Relaxed structures: Ga2Al5P4As3

In Ga2Al5P4As3, one P atom in 16 (site 3 of 4) was replaced by N, Si or Se. All runs used one cell of 56 atoms, in which the atoms and the lattice relaxed.

Ga2Al5P4As3 (R3m), relaxed in r2SCAN (our DFT code):
{"group": "R3m", "cell": {"a": 3.932, "c": 67.349}, "sites": [["Al", "3a", 0, 0, 0.0003], ["Al", "3a", 0, 0, 0.4268], ["Al", "3a", 0, 0, 0.5715], ["Al", "3a", 0, 0, 0.7136], ["Al", "3a", 0, 0, 0.8583], ["As", "3a", 0, 0, 0.1061], ["As", "3a", 0, 0, 0.2508], ["As", "3a", 0, 0, 0.8218], ["Ga", "3a", 0, 0, 0.1424], ["Ga", "3a", 0, 0, 0.2872], ["P", "3a", 0, 0, 0.3916], ["P", "3a", 0, 0, 0.5362], ["P", "3a", 0, 0, 0.6783], ["P", "3a", 0, 0, 0.9651]]}

Ga2Al5P4As3 (R3m), relaxed in PBEsol (our DFT code):
{"group": "R3m", "cell": {"a": 3.927, "c": 67.24}, "sites": [["Al", "3a", 0, 0, 0.0003], ["Al", "3a", 0, 0, 0.4267], ["Al", "3a", 0, 0, 0.5715], ["Al", "3a", 0, 0, 0.7135], ["Al", "3a", 0, 0, 0.8583], ["As", "3a", 0, 0, 0.1061], ["As", "3a", 0, 0, 0.2509], ["As", "3a", 0, 0, 0.8218], ["Ga", "3a", 0, 0, 0.1424], ["Ga", "3a", 0, 0, 0.2873], ["P", "3a", 0, 0, 0.3915], ["P", "3a", 0, 0, 0.5362], ["P", "3a", 0, 0, 0.6782], ["P", "3a", 0, 0, 0.9651]]}

Ga2Al5P4As3 (R3m), relaxed in SG4 (VASP):
{"group": "R3m", "cell": {"a": 3.918, "c": 67.089}, "sites": [["Al", "3a", 0, 0, 0.0004], ["Al", "3a", 0, 0, 0.4266], ["Al", "3a", 0, 0, 0.5715], ["Al", "3a", 0, 0, 0.7135], ["Al", "3a", 0, 0, 0.8584], ["As", "3a", 0, 0, 0.1061], ["As", "3a", 0, 0, 0.251], ["As", "3a", 0, 0, 0.8219], ["Ga", "3a", 0, 0, 0.1424], ["Ga", "3a", 0, 0, 0.2874], ["P", "3a", 0, 0, 0.3914], ["P", "3a", 0, 0, 0.5362], ["P", "3a", 0, 0, 0.6782], ["P", "3a", 0, 0, 0.9652]]}

Ga2Al5P4As3 (R3m), relaxed in r2SCAN+rVV10 (our DFT code):
{"group": "R3m", "cell": {"a": 3.923, "c": 67.194}, "sites": [["Al", "3a", 0, 0, 0.1417], ["Al", "3a", 0, 0, 0.2864], ["Al", "3a", 0, 0, 0.4285], ["Al", "3a", 0, 0, 0.5732], ["Al", "3a", 0, 0, 0.9997], ["As", "3a", 0, 0, 0.1782], ["As", "3a", 0, 0, 0.7492], ["As", "3a", 0, 0, 0.8938], ["Ga", "3a", 0, 0, 0.7128], ["Ga", "3a", 0, 0, 0.8575], ["P", "3a", 0, 0, 0.0349], ["P", "3a", 0, 0, 0.3217], ["P", "3a", 0, 0, 0.4638], ["P", "3a", 0, 0, 0.6084]]}

Ga2Al5P4As3 (R3m), relaxed in HSE06 (our DFT code):
{"group": "R3m", "cell": {"a": 3.934, "c": 67.426}, "sites": [["Al", "3a", 0, 0, 0.1417], ["Al", "3a", 0, 0, 0.2865], ["Al", "3a", 0, 0, 0.4286], ["Al", "3a", 0, 0, 0.5733], ["Al", "3a", 0, 0, 0.9996], ["As", "3a", 0, 0, 0.1781], ["As", "3a", 0, 0, 0.7492], ["As", "3a", 0, 0, 0.894], ["Ga", "3a", 0, 0, 0.7128], ["Ga", "3a", 0, 0, 0.8576], ["P", "3a", 0, 0, 0.0348], ["P", "3a", 0, 0, 0.3217], ["P", "3a", 0, 0, 0.4638], ["P", "3a", 0, 0, 0.6085]]}

N substituting for P (site 3 of 4) in Ga2Al5P4As3 (R3m), 1 in 16, relaxed in r2SCAN (our DFT code):
{"group": "R3m", "cell": {"a": 7.808, "c": 66.799}, "sites": [["Al", "3a", 0, 0, 0.066], ["Al", "3a", 0, 0, 0.2141], ["Al", "3a", 0, 0, 0.359], ["Al", "3a", 0, 0, 0.499], ["Al", "3a", 0, 0, 0.9267], ["Al", "9b", 0.0013, 0.5006, 0.2134], ["Al", "9b", 0.0015, 0.5008, 0.0711], ["Al", "9b", 0.1672, 0.3344, 0.8334], ["Al", "9b", 0.1687, 0.3374, 0.2609], ["Al", "9b", 0.1878, 0.3756, 0.6935], ["As", "3a", 0, 0, 0.3223], ["As", "3a", 0, 0, 0.6087], ["As", "3a", 0, 0, 0.7504], ["As", "9b", 0.0008, 0.5004, 0.6064], ["As", "9b", 0.0098, 0.5049, 0.7491], ["As", "9b", 0.1715, 0.3429, 0.6569], ["Ga", "3a", 0, 0, 0.6461], ["Ga", "3a", 0, 0, 0.7867], ["Ga", "9b", 0.0047, 0.5024, 0.7859], ["Ga", "9b", 0.1667, 0.3334, 0.9761], ["N", "3a", 0, 0, 0.0365], ["P", "3a", 0, 0, 0.1786], ["P", "3a", 0, 0, 0.4633], ["P", "3a", 0, 0, 0.8913], ["P", "9b", 0.0015, 0.5008, 0.1778], ["P", "9b", 0.1671, 0.3341, 0.798], ["P", "9b", 0.1676, 0.3353, 0.2254], ["P", "9b", 0.1678, 0.3356, 0.3693]]}

N substituting for P (site 3 of 4) in Ga2Al5P4As3 (R3m), 1 in 16, relaxed in PBEsol (our DFT code):
{"group": "R3m", "cell": {"a": 7.798, "c": 66.672}, "sites": [["Al", "3a", 0, 0, 0.0734], ["Al", "3a", 0, 0, 0.5011], ["Al", "3a", 0, 0, 0.6408], ["Al", "3a", 0, 0, 0.7857], ["Al", "3a", 0, 0, 0.9341], ["Al", "9b", 0.0013, 0.5007, 0.4999], ["Al", "9b", 0.005, 0.5025, 0.0724], ["Al", "9b", 0.0436, 0.5218, 0.6397], ["Al", "9b", 0.1674, 0.3348, 0.12], ["Al", "9b", 0.1674, 0.3348, 0.2623], ["As", "3a", 0, 0, 0.2495], ["As", "3a", 0, 0, 0.3909], ["As", "3a", 0, 0, 0.6777], ["As", "9b", 0.0104, 0.5052, 0.6764], ["As", "9b", 0.167, 0.3341, 0.727], ["As", "9b", 0.1718, 0.3436, 0.5842], ["Ga", "3a", 0, 0, 0.2132], ["Ga", "3a", 0, 0, 0.3536], ["Ga", "9b", 0.0004, 0.5002, 0.3573], ["Ga", "9b", 0.1691, 0.3382, 0.5474], ["N", "3a", 0, 0, 0.9635], ["P", "3a", 0, 0, 0.1089], ["P", "3a", 0, 0, 0.5368], ["P", "3a", 0, 0, 0.8213], ["P", "9b", 0.0008, 0.5004, 0.5353], ["P", "9b", 0.0023, 0.5012, 0.108], ["P", "9b", 0.0034, 0.5017, 0.9642], ["P", "9b", 0.1676, 0.3351, 0.1556]]}

N substituting for P (site 3 of 4) in Ga2Al5P4As3 (R3m), 1 in 16, relaxed in r2SCAN+rVV10 (our DFT code):
{"group": "R3m", "cell": {"a": 7.79, "c": 66.643}, "sites": [["Al", "3a", 0, 0, 0.001], ["Al", "3a", 0, 0, 0.141], ["Al", "3a", 0, 0, 0.2858], ["Al", "3a", 0, 0, 0.4341], ["Al", "3a", 0, 0, 0.5733], ["Al", "9b", 0.0012, 0.5006, 0], ["Al", "9b", 0.0044, 0.5022, 0.5724], ["Al", "9b", 0.0426, 0.5213, 0.1398], ["Al", "9b", 0.1673, 0.3347, 0.62], ["Al", "9b", 0.1674, 0.3348, 0.7623], ["As", "3a", 0, 0, 0.1778], ["As", "3a", 0, 0, 0.7496], ["As", "3a", 0, 0, 0.8911], ["As", "9b", 0.0098, 0.5049, 0.1765], ["As", "9b", 0.1671, 0.3341, 0.2269], ["As", "9b", 0.1716, 0.3433, 0.0842], ["Ga", "3a", 0, 0, 0.7133], ["Ga", "3a", 0, 0, 0.8538], ["Ga", "9b", 0.0001, 0.5, 0.8573], ["Ga", "9b", 0.1691, 0.3382, 0.0475], ["N", "3a", 0, 0, 0.4635], ["P", "3a", 0, 0, 0.0368], ["P", "3a", 0, 0, 0.3214], ["P", "3a", 0, 0, 0.6087], ["P", "9b", 0.0008, 0.5004, 0.0354], ["P", "9b", 0.0021, 0.501, 0.6079], ["P", "9b", 0.0027, 0.5013, 0.4641], ["P", "9b", 0.1675, 0.335, 0.6555]]}

N substituting for P (site 3 of 4) in Ga2Al5P4As3 (R3m), 1 in 16, relaxed in HSE06 (our DFT code):
{"group": "R3m", "cell": {"a": 7.81, "c": 66.873}, "sites": [["Al", "3a", 0, 0, 0.4266], ["Al", "3a", 0, 0, 0.5659], ["Al", "3a", 0, 0, 0.7141], ["Al", "3a", 0, 0, 0.8591], ["Al", "3a", 0, 0, 0.9991], ["Al", "9b", 0.0013, 0.5006, 0.7133], ["Al", "9b", 0.0016, 0.5008, 0.571], ["Al", "9b", 0.1672, 0.3344, 0.3334], ["Al", "9b", 0.1688, 0.3376, 0.7608], ["Al", "9b", 0.1881, 0.3761, 0.1936], ["As", "3a", 0, 0, 0.1087], ["As", "3a", 0, 0, 0.2504], ["As", "3a", 0, 0, 0.8223], ["As", "9b", 0.0007, 0.5004, 0.1063], ["As", "9b", 0.0099, 0.505, 0.2491], ["As", "9b", 0.1716, 0.3432, 0.1569], ["Ga", "3a", 0, 0, 0.1461], ["Ga", "3a", 0, 0, 0.2868], ["Ga", "9b", 0.0047, 0.5024, 0.286], ["Ga", "9b", 0.1668, 0.3335, 0.4761], ["N", "3a", 0, 0, 0.5365], ["P", "3a", 0, 0, 0.3912], ["P", "3a", 0, 0, 0.6786], ["P", "3a", 0, 0, 0.9634], ["P", "9b", 0.0015, 0.5008, 0.6779], ["P", "9b", 0.167, 0.3341, 0.2981], ["P", "9b", 0.1676, 0.3353, 0.7253], ["P", "9b", 0.1679, 0.3357, 0.8693]]}

Si substituting for P (site 3 of 4) in Ga2Al5P4As3 (R3m), 1 in 16, spin-polarized, relaxed in r2SCAN (our DFT code):
{"group": "R3m", "cell": {"a": 7.866, "c": 67.655}, "sites": [["Al", "3a", 0, 0, 0.0733], ["Al", "3a", 0, 0, 0.4993], ["Al", "3a", 0, 0, 0.6416], ["Al", "3a", 0, 0, 0.7868], ["Al", "3a", 0, 0, 0.9278], ["Al", "9b", 0.0005, 0.5002, 0.7865], ["Al", "9b", 0.1669, 0.3337, 0.2617], ["Al", "9b", 0.1669, 0.3338, 0.833], ["Al", "9b", 0.1674, 0.3348, 0.4069], ["Al", "9b", 0.1686, 0.3373, 0.9754], ["As", "3a", 0, 0, 0.2491], ["As", "3a", 0, 0, 0.3947], ["As", "3a", 0, 0, 0.6781], ["As", "9b", 0.0003, 0.5001, 0.394], ["As", "9b", 0.0019, 0.5009, 0.2486], ["As", "9b", 0.1683, 0.3367, 0.0118], ["Ga", "3a", 0, 0, 0.2128], ["Ga", "3a", 0, 0, 0.3588], ["Ga", "9b", 0.0001, 0.5001, 0.3578], ["Ga", "9b", 0.0018, 0.5009, 0.2125], ["P", "3a", 0, 0, 0.1083], ["P", "3a", 0, 0, 0.5342], ["P", "3a", 0, 0, 0.8218], ["P", "9b", 0.0006, 0.5003, 0.8215], ["P", "9b", 0.1668, 0.3336, 0.868], ["P", "9b", 0.1668, 0.3337, 0.297], ["P", "9b", 0.167, 0.334, 0.442], ["Si", "3a", 0, 0, 0.9634]]}

Si substituting for P (site 3 of 4) in Ga2Al5P4As3 (R3m), 1 in 16, spin-polarized, relaxed in PBEsol (our DFT code):
{"group": "R3m", "cell": {"a": 7.854, "c": 67.559}, "sites": [["Al", "3a", 0, 0, 0.1415], ["Al", "3a", 0, 0, 0.2869], ["Al", "3a", 0, 0, 0.4279], ["Al", "3a", 0, 0, 0.5733], ["Al", "3a", 0, 0, 0.9992], ["Al", "9b", 0.0005, 0.5003, 0.2865], ["Al", "9b", 0.1669, 0.3338, 0.7618], ["Al", "9b", 0.1669, 0.3338, 0.333], ["Al", "9b", 0.1676, 0.3352, 0.907], ["Al", "9b", 0.1684, 0.3369, 0.4753], ["As", "3a", 0, 0, 0.178], ["As", "3a", 0, 0, 0.749], ["As", "3a", 0, 0, 0.8948], ["As", "9b", 0.0003, 0.5001, 0.8939], ["As", "9b", 0.0018, 0.5009, 0.7485], ["As", "9b", 0.1686, 0.3372, 0.5117], ["Ga", "3a", 0, 0, 0.7127], ["Ga", "3a", 0, 0, 0.8589], ["Ga", "9b", 0.0019, 0.501, 0.7124], ["Ga", "9b", 0.1667, 0.3334, 0.191], ["P", "3a", 0, 0, 0.0341], ["P", "3a", 0, 0, 0.3219], ["P", "3a", 0, 0, 0.6084], ["P", "9b", 0.0007, 0.5003, 0.3216], ["P", "9b", 0.1667, 0.3334, 0.797], ["P", "9b", 0.1668, 0.3337, 0.368], ["P", "9b", 0.1671, 0.3342, 0.9421], ["Si", "3a", 0, 0, 0.4634]]}

Si substituting for P (site 3 of 4) in Ga2Al5P4As3 (R3m), 1 in 16, spin-polarized, relaxed in r2SCAN+rVV10 (our DFT code):
{"group": "R3m", "cell": {"a": 7.847, "c": 67.504}, "sites": [["Al", "3a", 0, 0, 0.1416], ["Al", "3a", 0, 0, 0.2868], ["Al", "3a", 0, 0, 0.4278], ["Al", "3a", 0, 0, 0.5732], ["Al", "3a", 0, 0, 0.9993], ["Al", "9b", 0.0005, 0.5002, 0.2865], ["Al", "9b", 0.1669, 0.3337, 0.7617], ["Al", "9b", 0.1669, 0.3338, 0.333], ["Al", "9b", 0.1675, 0.3349, 0.9069], ["Al", "9b", 0.1687, 0.3374, 0.4754], ["As", "3a", 0, 0, 0.1781], ["As", "3a", 0, 0, 0.7491], ["As", "3a", 0, 0, 0.8947], ["As", "9b", 0.0003, 0.5001, 0.8939], ["As", "9b", 0.0019, 0.501, 0.7486], ["As", "9b", 0.1684, 0.3368, 0.5118], ["Ga", "3a", 0, 0, 0.7128], ["Ga", "3a", 0, 0, 0.8589], ["Ga", "9b", 0.0001, 0.5001, 0.8577], ["Ga", "9b", 0.0019, 0.5009, 0.7125], ["P", "3a", 0, 0, 0.0342], ["P", "3a", 0, 0, 0.3219], ["P", "3a", 0, 0, 0.6083], ["P", "9b", 0.0006, 0.5003, 0.3216], ["P", "9b", 0.1668, 0.3336, 0.3681], ["P", "9b", 0.1668, 0.3337, 0.797], ["P", "9b", 0.167, 0.3341, 0.9419], ["Si", "3a", 0, 0, 0.4634]]}

Se substituting for P (site 3 of 4) in Ga2Al5P4As3 (R3m), 1 in 16, relaxed in r2SCAN (our DFT code) (doubtful: the k-mesh, or the interpolation on it, may be too coarse):
{"group": "R3m", "cell": {"a": 7.876, "c": 67.333}, "sites": [["Al", "3a", 0, 0, 0.0736], ["Al", "3a", 0, 0, 0.2135], ["Al", "3a", 0, 0, 0.3579], ["Al", "3a", 0, 0, 0.5007], ["Al", "3a", 0, 0, 0.9265], ["Al", "9b", 0.0003, 0.5001, 0.5006], ["Al", "9b", 0.0005, 0.5002, 0.2135], ["Al", "9b", 0.0006, 0.5003, 0.9265], ["Al", "9b", 0.0197, 0.5099, 0.3575], ["Al", "9b", 0.1678, 0.3356, 0.4051], ["As", "3a", 0, 0, 0.3217], ["As", "3a", 0, 0, 0.6057], ["As", "3a", 0, 0, 0.7511], ["As", "9b", 0.0001, 0.5001, 0.6059], ["As", "9b", 0.1667, 0.3334, 0.6548], ["As", "9b", 0.168, 0.3361, 0.0843], ["Ga", "3a", 0, 0, 0.6418], ["Ga", "3a", 0, 0, 0.7877], ["Ga", "9b", 0.1668, 0.3336, 0.121], ["Ga", "9b", 0.1673, 0.3345, 0.9754], ["P", "3a", 0, 0, 0.1783], ["P", "3a", 0, 0, 0.4654], ["P", "3a", 0, 0, 0.8914], ["P", "9b", 0.0001, 0.5001, 0.8914], ["P", "9b", 0.0021, 0.501, 0.0364], ["P", "9b", 0.1667, 0.3334, 0.7986], ["P", "9b", 0.1668, 0.3335, 0.5116], ["Se", "3a", 0, 0, 0.0362]]}

Se substituting for P (site 3 of 4) in Ga2Al5P4As3 (R3m), 1 in 16, relaxed in PBEsol (our DFT code) (doubtful: the k-mesh, or the interpolation on it, may be too coarse):
{"group": "R3m", "cell": {"a": 7.869, "c": 67.194}, "sites": [["Al", "3a", 0, 0, 0.1421], ["Al", "3a", 0, 0, 0.2865], ["Al", "3a", 0, 0, 0.4263], ["Al", "3a", 0, 0, 0.5736], ["Al", "3a", 0, 0, 0.9993], ["Al", "9b", 0.0025, 0.5012, 0.4281], ["Al", "9b", 0.1668, 0.3335, 0.3327], ["Al", "9b", 0.1669, 0.3338, 0.6199], ["Al", "9b", 0.1669, 0.3339, 0.9069], ["Al", "9b", 0.1765, 0.3529, 0.4758], ["As", "3a", 0, 0, 0.1784], ["As", "3a", 0, 0, 0.7486], ["As", "3a", 0, 0, 0.8943], ["As", "9b", 0.0002, 0.5001, 0.1786], ["As", "9b", 0.0031, 0.5015, 0.7489], ["As", "9b", 0.1667, 0.3335, 0.2275], ["Ga", "3a", 0, 0, 0.712], ["Ga", "3a", 0, 0, 0.8582], ["Ga", "9b", 0.0002, 0.5001, 0.7121], ["Ga", "9b", 0.0013, 0.5006, 0.858], ["P", "3a", 0, 0, 0.0347], ["P", "3a", 0, 0, 0.3218], ["P", "3a", 0, 0, 0.6087], ["P", "9b", 0.0002, 0.5001, 0.0347], ["P", "9b", 0.0002, 0.5001, 0.3218], ["P", "9b", 0.1667, 0.3334, 0.9421], ["P", "9b", 0.1679, 0.3358, 0.7968], ["Se", "3a", 0, 0, 0.4638]]}

Se substituting for P (site 3 of 4) in Ga2Al5P4As3 (R3m), 1 in 16, relaxed in SG4 (VASP) (doubtful: the k-mesh, or the interpolation on it, may be too coarse):
{"group": "R3m", "cell": {"a": 7.848, "c": 67.047}, "sites": [["Al", "3a", 0, 0, 0.142], ["Al", "3a", 0, 0, 0.2865], ["Al", "3a", 0, 0, 0.4264], ["Al", "3a", 0, 0, 0.5738], ["Al", "3a", 0, 0, 0.9992], ["Al", "9b", 0.0026, 0.5013, 0.4282], ["Al", "9b", 0.1668, 0.3335, 0.3326], ["Al", "9b", 0.167, 0.3339, 0.6199], ["Al", "9b", 0.167, 0.334, 0.9071], ["Al", "9b", 0.1768, 0.3536, 0.4757], ["As", "3a", 0, 0, 0.1783], ["As", "3a", 0, 0, 0.7486], ["As", "3a", 0, 0, 0.8944], ["As", "9b", 0.0002, 0.5001, 0.1785], ["As", "9b", 0.0031, 0.5016, 0.7488], ["As", "9b", 0.1668, 0.3336, 0.2275], ["Ga", "3a", 0, 0, 0.7119], ["Ga", "3a", 0, 0, 0.8582], ["Ga", "9b", 0.0002, 0.5001, 0.7121], ["Ga", "9b", 0.0013, 0.5006, 0.858], ["P", "3a", 0, 0, 0.0345], ["P", "3a", 0, 0, 0.3218], ["P", "3a", 0, 0, 0.6089], ["P", "9b", 0.0003, 0.5001, 0.3218], ["P", "9b", 0.0003, 0.5001, 0.0346], ["P", "9b", 0.1667, 0.3334, 0.9422], ["P", "9b", 0.1681, 0.3361, 0.7968], ["Se", "3a", 0, 0, 0.4639]]}

Se substituting for P (site 3 of 4) in Ga2Al5P4As3 (R3m), 1 in 16, relaxed in r2SCAN+rVV10 (our DFT code) (doubtful: the k-mesh, or the interpolation on it, may be too coarse):
{"group": "R3m", "cell": {"a": 7.857, "c": 67.171}, "sites": [["Al", "3a", 0, 0, 0.0734], ["Al", "3a", 0, 0, 0.4993], ["Al", "3a", 0, 0, 0.6421], ["Al", "3a", 0, 0, 0.7865], ["Al", "3a", 0, 0, 0.9264], ["Al", "9b", 0.0023, 0.5011, 0.9282], ["Al", "9b", 0.1668, 0.3336, 0.8328], ["Al", "9b", 0.1669, 0.3339, 0.1198], ["Al", "9b", 0.167, 0.334, 0.4068], ["Al", "9b", 0.1764, 0.3529, 0.9758], ["As", "3a", 0, 0, 0.2488], ["As", "3a", 0, 0, 0.3943], ["As", "3a", 0, 0, 0.6783], ["As", "9b", 0.0001, 0.5001, 0.6785], ["As", "9b", 0.0028, 0.5014, 0.249], ["As", "9b", 0.1667, 0.3335, 0.7274], ["Ga", "3a", 0, 0, 0.2123], ["Ga", "3a", 0, 0, 0.3581], ["Ga", "9b", 0.0002, 0.5001, 0.2123], ["Ga", "9b", 0.0012, 0.5006, 0.3579], ["P", "3a", 0, 0, 0.1086], ["P", "3a", 0, 0, 0.5347], ["P", "3a", 0, 0, 0.8218], ["P", "9b", 0.0001, 0.5001, 0.5348], ["P", "9b", 0.0003, 0.5001, 0.8218], ["P", "9b", 0.1667, 0.3334, 0.4419], ["P", "9b", 0.1678, 0.3356, 0.2969], ["Se", "3a", 0, 0, 0.9638]]}

Se substituting for P (site 3 of 4) in Ga2Al5P4As3 (R3m), 1 in 16, relaxed in HSE06 (our DFT code):
{"group": "R3m", "cell": {"a": 7.876, "c": 67.488}, "sites": [["Al", "3a", 0, 0, 0.0733], ["Al", "3a", 0, 0, 0.2133], ["Al", "3a", 0, 0, 0.3584], ["Al", "3a", 0, 0, 0.5006], ["Al", "3a", 0, 0, 0.9267], ["Al", "9b", 0.0003, 0.5002, 0.9264], ["Al", "9b", 0.0242, 0.5121, 0.3574], ["Al", "9b", "1/6", "1/3", 0.8339], ["Al", "9b", 0.1668, 0.3335, 0.405], ["Al", "9b", 0.1669, 0.3338, 0.5469], ["As", "3a", 0, 0, 0.322], ["As", "3a", 0, 0, 0.6055], ["As", "3a", 0, 0, 0.7509], ["As", "9b", 0.0006, 0.5003, 0.3215], ["As", "9b", 0.1669, 0.3339, 0.9393], ["As", "9b", 0.1676, 0.3352, 0.0844], ["Ga", "3a", 0, 0, 0.6418], ["Ga", "3a", 0, 0, 0.7874], ["Ga", "9b", 0.0001, 0.5001, 0.7876], ["Ga", "9b", 0.1673, 0.3346, 0.9756], ["P", "3a", 0, 0, 0.1782], ["P", "3a", 0, 0, 0.4654], ["P", "3a", 0, 0, 0.8915], ["P", "9b", 0.0004, 0.5002, 0.4653], ["P", "9b", 0.0005, 0.5002, 0.8913], ["P", "9b", 0.0022, 0.5011, 0.0365], ["P", "9b", 0.1667, 0.3334, 0.5117], ["Se", "3a", 0, 0, 0.0361]]}
